Relaxed structures: Cd3ZnSe3Te

In Cd3ZnSe3Te, every Cd atom was replaced by Be, Mg or Hg. Each began in the structure of Cd3ZnSe3Te, and the atoms and the lattice relaxed within its symmetry.

Cd3ZnSe3Te (Pm), relaxed in optPBE-vdW (VASP):
{"group": "Pm", "cell": {"a": 7.197, "b": 4.398, "c": 7.598, "beta": 90.27}, "sites": [["Cd", "1a", 0.5064, 0, 0.3393], ["Cd", "1b", 0.0073, 0.5, 0.1773], ["Cd", "1b", 0.4836, 0.5, 0.8296], ["Se", "1a", 0.354, 0, 0.6634], ["Se", "1a", 0.8825, 0, 0.3466], ["Se", "1b", 0.3823, 0.5, 0.1707], ["Te", "1b", 0.8813, 0.5, 0.8191], ["Zn", "1a", 0.006, 0, 0.6539]]}

Cd3ZnSe3Te (Pm), relaxed in r2SCAN+SOC (our DFT code):
{"group": "Pm", "cell": {"a": 7.077, "b": 4.336, "c": 7.492, "beta": 90.32}, "sites": [["Cd", "1a", 0.5062, 0, 0.3395], ["Cd", "1b", 0.0072, 0.5, 0.178], ["Cd", "1b", 0.4823, 0.5, 0.8296], ["Se", "1a", 0.3539, 0, 0.6631], ["Se", "1a", 0.883, 0, 0.3469], ["Se", "1b", 0.3828, 0.5, 0.1708], ["Te", "1b", 0.8817, 0.5, 0.8188], ["Zn", "1a", 0.0062, 0, 0.6534]]}

Cd3ZnSe3Te (Pm), relaxed in HISS (our DFT code):
{"group": "Pm", "cell": {"a": 7.053, "b": 4.321, "c": 7.47, "beta": 90.28}, "sites": [["Cd", "1a", 0.5058, 0, 0.3389], ["Cd", "1b", 0.0071, 0.5, 0.1783], ["Cd", "1b", 0.4823, 0.5, 0.8298], ["Se", "1a", 0.3554, 0, 0.6631], ["Se", "1a", 0.8825, 0, 0.3462], ["Se", "1b", 0.3824, 0.5, 0.1706], ["Te", "1b", 0.8814, 0.5, 0.8198], ["Zn", "1a", 0.0065, 0, 0.6535]]}

Be3ZnSe3Te (Pm), relaxed in PBEsol (our DFT code):
{"group": "Pm", "cell": {"a": 6.251, "b": 3.776, "c": 6.605, "beta": 90.33}, "sites": [["Be", "1a", 0.5033, 0, 0.671], ["Be", "1b", 0.0073, 0.5, 0.8162], ["Be", "1b", 0.48, 0.5, 0.1622], ["Se", "1a", 0.398, 0, 0.3389], ["Se", "1a", 0.8676, 0, 0.6849], ["Se", "1b", 0.37, 0.5, 0.8275], ["Te", "1b", 0.8619, 0.5, 0.146], ["Zn", "1a", 0.0154, 0, 0.3534]]}

Be3ZnSe3Te (Pm), relaxed in r2SCAN+SOC (our DFT code):
{"group": "Pm", "cell": {"a": 6.3, "b": 3.805, "c": 6.653, "beta": 90.33}, "sites": [["Be", "1a", 0.5034, 0, 0.6705], ["Be", "1b", 0.0066, 0.5, 0.817], ["Be", "1b", 0.4814, 0.5, 0.1626], ["Se", "1a", 0.3967, 0, 0.3387], ["Se", "1a", 0.8679, 0, 0.6838], ["Se", "1b", 0.3698, 0.5, 0.8276], ["Te", "1b", 0.8625, 0.5, 0.147], ["Zn", "1a", 0.0151, 0, 0.3528]]}

Be3ZnSe3Te (Pm), relaxed in HISS (our DFT code):
{"group": "Pm", "cell": {"a": 6.275, "b": 3.789, "c": 6.633, "beta": 90.31}, "sites": [["Be", "1a", 0.5034, 0, 0.6708], ["Be", "1b", 0.0063, 0.5, 0.8172], ["Be", "1b", 0.4815, 0.5, 0.1624], ["Se", "1a", 0.3975, 0, 0.3387], ["Se", "1a", 0.8678, 0, 0.6842], ["Se", "1b", 0.3697, 0.5, 0.8278], ["Te", "1b", 0.8622, 0.5, 0.1462], ["Zn", "1a", 0.0151, 0, 0.3528]]}

Be3ZnSe3Te (Pm), relaxed in HSE06 (VASP):
{"group": "Pm", "cell": {"a": 6.285, "b": 3.792, "c": 6.648, "beta": 90.35}, "sites": [["Be", "1a", 0.5032, 0, 0.6712], ["Be", "1b", 0.0064, 0.5, 0.8169], ["Be", "1b", 0.4812, 0.5, 0.1622], ["Se", "1a", 0.399, 0, 0.3388], ["Se", "1a", 0.8672, 0, 0.6851], ["Se", "1b", 0.3694, 0.5, 0.8278], ["Te", "1b", 0.8616, 0.5, 0.1451], ["Zn", "1a", 0.0155, 0, 0.3531]]}

Mg3ZnSe3Te (Pm), relaxed in r2SCAN+SOC (our DFT code):
{"group": "Pm", "cell": {"a": 6.899, "b": 4.26, "c": 7.357, "beta": 90.29}, "sites": [["Mg", "1a", 0.5057, 0, 0.3357], ["Mg", "1b", 0.0107, 0.5, 0.1843], ["Mg", "1b", 0.4713, 0.5, 0.831], ["Se", "1a", 0.365, 0, 0.6605], ["Se", "1a", 0.8818, 0, 0.3389], ["Se", "1b", 0.3837, 0.5, 0.1718], ["Te", "1b", 0.8781, 0.5, 0.8247], ["Zn", "1a", 0.0071, 0, 0.653]]}

Mg3ZnSe3Te (Pm), relaxed in HISS (our DFT code):
{"group": "Pm", "cell": {"a": 6.884, "b": 4.255, "c": 7.35, "beta": 90.29}, "sites": [["Mg", "1a", 0.5055, 0, 0.3357], ["Mg", "1b", 0.0103, 0.5, 0.1841], ["Mg", "1b", 0.4715, 0.5, 0.8311], ["Se", "1a", 0.3653, 0, 0.6606], ["Se", "1a", 0.8819, 0, 0.339], ["Se", "1b", 0.3837, 0.5, 0.1717], ["Te", "1b", 0.8784, 0.5, 0.8248], ["Zn", "1a", 0.007, 0, 0.6529]]}

Hg3ZnSe3Te (Pm), relaxed in optPBE-vdW (VASP):
{"group": "Pm", "cell": {"a": 7.272, "b": 4.439, "c": 7.649, "beta": 90.35}, "sites": [["Hg", "1a", 0.5059, 0, 0.3436], ["Hg", "1b", 0.0051, 0.5, 0.1713], ["Hg", "1b", 0.4894, 0.5, 0.8323], ["Se", "1a", 0.3499, 0, 0.6673], ["Se", "1a", 0.8824, 0, 0.3475], ["Se", "1b", 0.3816, 0.5, 0.1727], ["Te", "1b", 0.8828, 0.5, 0.8143], ["Zn", "1a", 0.0064, 0, 0.6512]]}

Hg3ZnSe3Te (Pm), relaxed in r2SCAN+SOC (our DFT code):
{"group": "Pm", "cell": {"a": 7.112, "b": 4.348, "c": 7.491, "beta": 90.34}, "sites": [["Hg", "1a", 0.5062, 0, 0.3421], ["Hg", "1b", 0.005, 0.5, 0.1726], ["Hg", "1b", 0.488, 0.5, 0.8319], ["Se", "1a", 0.3518, 0, 0.6663], ["Se", "1a", 0.8824, 0, 0.3468], ["Se", "1b", 0.3814, 0.5, 0.1725], ["Te", "1b", 0.882, 0.5, 0.8162], ["Zn", "1a", 0.0068, 0, 0.6516]]}

Hg3ZnSe3Te (Pm), relaxed in HISS (our DFT code):
{"group": "Pm", "cell": {"a": 7.071, "b": 4.335, "c": 7.462, "beta": 90.3}, "sites": [["Hg", "1a", 0.5055, 0, 0.3407], ["Hg", "1b", 0.0038, 0.5, 0.1736], ["Hg", "1b", 0.4879, 0.5, 0.8313], ["Se", "1a", 0.3541, 0, 0.6658], ["Se", "1a", 0.8823, 0, 0.3463], ["Se", "1b", 0.3811, 0.5, 0.1719], ["Te", "1b", 0.8821, 0.5, 0.8176], ["Zn", "1a", 0.0065, 0, 0.6528]]}

Hg3ZnSe3Te (Pm), relaxed in HSE06 (VASP):
{"group": "Pm", "cell": {"a": 7.122, "b": 4.371, "c": 7.519, "beta": 90.32}, "sites": [["Hg", "1a", 0.5048, 0, 0.3411], ["Hg", "1b", 0.0033, 0.5, 0.173], ["Hg", "1b", 0.4884, 0.5, 0.8318], ["Se", "1a", 0.3541, 0, 0.6664], ["Se", "1a", 0.8824, 0, 0.3463], ["Se", "1b", 0.3812, 0.5, 0.1721], ["Te", "1b", 0.8827, 0.5, 0.8169], ["Zn", "1a", 0.0066, 0, 0.6524]]}

Mg3ZnSe3Te (Pm), held on the lattice of Cd3ZnSe3Te, relaxed in r2SCAN (our DFT code):
{"group": "Pm", "cell": {"a": 7.078, "b": 4.337, "c": 7.493, "beta": 90.32}, "sites": [["Mg", "1a", 0.5056, 0, 0.3362], ["Mg", "1b", 0.0113, 0.5, 0.1846], ["Mg", "1b", 0.4729, 0.5, 0.8306], ["Se", "1a", 0.3632, 0, 0.6608], ["Se", "1a", 0.8815, 0, 0.3398], ["Se", "1b", 0.3826, 0.5, 0.1715], ["Te", "1b", 0.879, 0.5, 0.8238], ["Zn", "1a", 0.0073, 0, 0.6528]]}

Mg3ZnSe3Te (Pm), held on the lattice of Cd3ZnSe3Te, relaxed in PBEsol (our DFT code):
{"group": "Pm", "cell": {"a": 7.019, "b": 4.301, "c": 7.427, "beta": 90.27}, "sites": [["Mg", "1a", 0.5061, 0, 0.3365], ["Mg", "1b", 0.0115, 0.5, 0.1841], ["Mg", "1b", 0.4727, 0.5, 0.8304], ["Se", "1a", 0.3616, 0, 0.6607], ["Se", "1a", 0.8819, 0, 0.3407], ["Se", "1b", 0.3835, 0.5, 0.1716], ["Te", "1b", 0.8792, 0.5, 0.823], ["Zn", "1a", 0.007, 0, 0.653]]}

Mg3ZnSe3Te (Pm), held on the lattice of Cd3ZnSe3Te, relaxed in r2SCAN+SOC (our DFT code):
{"group": "Pm", "cell": {"a": 7.078, "b": 4.336, "c": 7.492, "beta": 90.32}, "sites": [["Mg", "1a", 0.5056, 0, 0.3362], ["Mg", "1b", 0.0114, 0.5, 0.1846], ["Mg", "1b", 0.4729, 0.5, 0.8306], ["Se", "1a", 0.3632, 0, 0.6608], ["Se", "1a", 0.8815, 0, 0.3397], ["Se", "1b", 0.3826, 0.5, 0.1715], ["Te", "1b", 0.8789, 0.5, 0.8238], ["Zn", "1a", 0.0073, 0, 0.6528]]}

Mg3ZnSe3Te (Pm), held on the lattice of Cd3ZnSe3Te, relaxed in HISS (our DFT code):
{"group": "Pm", "cell": {"a": 7.054, "b": 4.321, "c": 7.47, "beta": 90.28}, "sites": [["Mg", "1a", 0.5055, 0, 0.3361], ["Mg", "1b", 0.011, 0.5, 0.1843], ["Mg", "1b", 0.4732, 0.5, 0.8307], ["Se", "1a", 0.3634, 0, 0.6608], ["Se", "1a", 0.8816, 0, 0.3399], ["Se", "1b", 0.3825, 0.5, 0.1714], ["Te", "1b", 0.879, 0.5, 0.824], ["Zn", "1a", 0.0073, 0, 0.6528]]}

Mg3ZnSe3Te (Pm), held on the lattice of Cd3ZnSe3Te, relaxed in HSE06 (VASP):
{"group": "Pm", "cell": {"a": 7.091, "b": 4.348, "c": 7.514, "beta": 90.27}, "sites": [["Mg", "1a", 0.5052, 0, 0.3358], ["Mg", "1b", 0.011, 0.5, 0.1843], ["Mg", "1b", 0.4733, 0.5, 0.8309], ["Se", "1a", 0.3648, 0, 0.661], ["Se", "1a", 0.8811, 0, 0.3387], ["Se", "1b", 0.3822, 0.5, 0.1715], ["Te", "1b", 0.8786, 0.5, 0.825], ["Zn", "1a", 0.0072, 0, 0.6527]]}
